Relaxed structures: PtSe2

One point defect at a time was put into strained PtSe2: Pt-on-Se antisite; Se interstitial; Li interstitial. The perfect cell has 27 atoms. Its lattice was held, and the atoms relaxed.

PtSe2 (P-3m1), under +2.4% of biaxial strain in the (0001) plane, relaxed in rev-vdW-DF2 (VASP):
{"group": "P-3m1", "cell": {"a": 3.862, "c": 4.825}, "sites": [["Pt", "1a", 0, 0, 0], ["Se", "2d", "1/3", "2/3", 0.2592]]}

A neutral Pt-on-Se antisite in PtSe2 (P-3m1), under +2.4% of biaxial strain in the (0001) plane, 27-atom cell, relaxed in rev-vdW-DF2 (VASP):
{"group": "R3m", "cell": {"a": 11.586, "c": 14.476}, "sites": [["Pt", "3a", 0, 0, 0.4473], ["Pt", "9b", 0.1104, 0.2207, 0.5522], ["Pt", "9b", 0.1108, 0.5554, 0.5585], ["Pt", "9b", 0.1109, 0.5554, 0.8896], ["Se", "3a", 0, 0, 0.1364], ["Se", "3a", 0, 0, 0.8059], ["Se", "9b", 0.2084, 0.1042, 0.3152], ["Se", "9b", 0.216, 0.108, 0.6371], ["Se", "9b", 0.222, 0.4441, 0.6436], ["Se", "18c", 0.0019, 0.3336, 0.8036]]}

A neutral Se interstitial in PtSe2 (P-3m1), under +2.4% of biaxial strain in the (0001) plane, 27-atom cell, relaxed in rev-vdW-DF2 (VASP):
{"group": "R3m", "cell": {"a": 11.586, "c": 14.476}, "sites": [["Pt", "3a", 0, 0, 0.0039], ["Pt", "3a", 0, 0, 0.4365], ["Pt", "3a", 0, 0, 0.6527], ["Pt", "18c", 0.0045, 0.3354, 0.6659], ["Se", "3a", 0, 0, 0.2727], ["Se", "9b", 0.0827, 0.5413, 0.0922], ["Se", "9b", 0.1072, 0.2144, 0.7485], ["Se", "9b", 0.1099, 0.2198, 0.0908], ["Se", "9b", 0.2034, 0.4067, 0.9046], ["Se", "9b", 0.2161, 0.1081, 0.9134], ["Se", "9b", 0.2191, 0.4383, 0.2413]]}

A neutral Li interstitial in PtSe2 (P-3m1), under +2.4% of biaxial strain in the (0001) plane, 27-atom cell, relaxed in rev-vdW-DF2 (VASP):
{"group": "R-3m", "cell": {"a": 11.586, "c": 14.476}, "sites": [["Li", "3a", 0, 0, 0], ["Pt", "3b", 0, 0, 0.5], ["Pt", "6c", 0, 0, 0.1725], ["Pt", "18g", 0, 0.3313, 0.5], ["Se", "18h", 0.108, 0.554, 0.5843], ["Se", "18h", 0.1081, 0.554, 0.9224], ["Se", "18h", 0.1108, 0.2216, 0.587]]}
